Relaxed structures: Sc3CoGa3Ge2

In Sc3CoGa3Ge2, one Ge atom in 6 was replaced by Al or Cu. All runs used one cell of 27 atoms, in which the atoms and the lattice relaxed.

Sc3CoGa3Ge2 (P31m), relaxed in r2SCAN (VASP):
{"group": "P31m", "cell": {"a": 6.633, "c": 3.941}, "sites": [["Co", "1a", 0, 0, 0.0001], ["Ga", "3c", 0, 0.2338, 0.4998], ["Ge", "2b", "1/3", "2/3", 0.5002], ["Sc", "3c", 0, 0.6018, 0.0001]]}

Sc3CoGa3Ge2 (P31m), relaxed in PBEsol (VASP):
{"group": "P31m", "cell": {"a": 6.588, "c": 3.907}, "sites": [["Co", "1a", 0, 0, 0.0001], ["Ga", "3c", 0, 0.2347, 0.4999], ["Ge", "2b", "1/3", "2/3", 0.5001], ["Sc", "3c", 0, 0.6003, 0]]}

Al substituting for Ge in Sc3CoGa3Ge2 (P31m), 1 in 6, relaxed in r2SCAN (VASP):
{"group": "R3", "cell": {"a": 11.496, "c": 11.871}, "sites": [["Al", "3a", 0, 0, 0.5002], ["Co", "9b", 0.0017, 0.3347, 0.6667], ["Ga", "9b", 0.1529, 0.4111, 0.8338], ["Ga", "9b", 0.1556, 0.4106, 0.4996], ["Ga", "9b", 0.1598, 0.417, 0.1667], ["Ge", "3a", 0, 0, 0.1665], ["Ge", "3a", 0, 0, 0.8332], ["Ge", "9b", 0.0007, 0.6672, 0.1666], ["Sc", "9b", 0.0672, 0.8671, 0.9999], ["Sc", "9b", 0.0678, 0.8665, 0.3318], ["Sc", "9b", 0.0683, 0.8663, 0.6683]]}

Al substituting for Ge in Sc3CoGa3Ge2 (P31m), 1 in 6, relaxed in PBEsol (VASP):
{"group": "R3", "cell": {"a": 11.415, "c": 11.779}, "sites": [["Al", "3a", 0, 0, 0.1668], ["Co", "9b", 0.0017, 0.3346, 0.3334], ["Ga", "9b", 0.1539, 0.4114, 0.5006], ["Ga", "9b", 0.1563, 0.411, 0.1662], ["Ga", "9b", 0.1596, 0.4164, 0.8333], ["Ge", "3a", 0, 0, 0.4995], ["Ge", "3a", 0, 0, 0.8336], ["Ge", "9b", 0.0007, 0.6673, 0.8333], ["Sc", "9b", 0.0659, 0.8666, 0.6665], ["Sc", "9b", 0.0667, 0.8657, 0.9984], ["Sc", "9b", 0.0672, 0.8654, 0.335]]}

Cu substituting for Ge in Sc3CoGa3Ge2 (P31m), 1 in 6, relaxed in r2SCAN (VASP):
{"group": "R3", "cell": {"a": 11.446, "c": 11.833}, "sites": [["Co", "9b", 0.0008, 0.3335, 0.3332], ["Cu", "3a", 0, 0, 0.1672], ["Ga", "9b", 0.15, 0.4115, 0.5001], ["Ga", "9b", 0.156, 0.4104, 0.166], ["Ga", "9b", 0.1649, 0.4238, 0.8338], ["Ge", "3a", 0, 0, 0.4986], ["Ge", "3a", 0, 0, 0.8343], ["Ge", "9b", 0.0033, 0.6681, 0.5001], ["Sc", "9b", 0.0639, 0.867, 0.0022], ["Sc", "9b", 0.0649, 0.8668, 0.3312], ["Sc", "9b", 0.0669, 0.867, 0.6666]]}

Cu substituting for Ge in Sc3CoGa3Ge2 (P31m), 1 in 6, relaxed in PBEsol (VASP):
{"group": "R3", "cell": {"a": 11.369, "c": 11.733}, "sites": [["Co", "9b", 0.0002, 0.3341, 0.3332], ["Cu", "3a", 0, 0, 0.5004], ["Ga", "9b", 0.1511, 0.4119, 0.8335], ["Ga", "9b", 0.1568, 0.4108, 0.4994], ["Ga", "9b", 0.1645, 0.4233, 0.167], ["Ge", "3a", 0, 0, 0.1684], ["Ge", "3a", 0, 0, 0.8312], ["Ge", "9b", 0.0036, 0.668, 0.8335], ["Sc", "9b", 0.063, 0.8659, 0.3353], ["Sc", "9b", 0.0642, 0.8657, 0.6649], ["Sc", "9b", 0.0658, 0.8667, 0.9999]]}
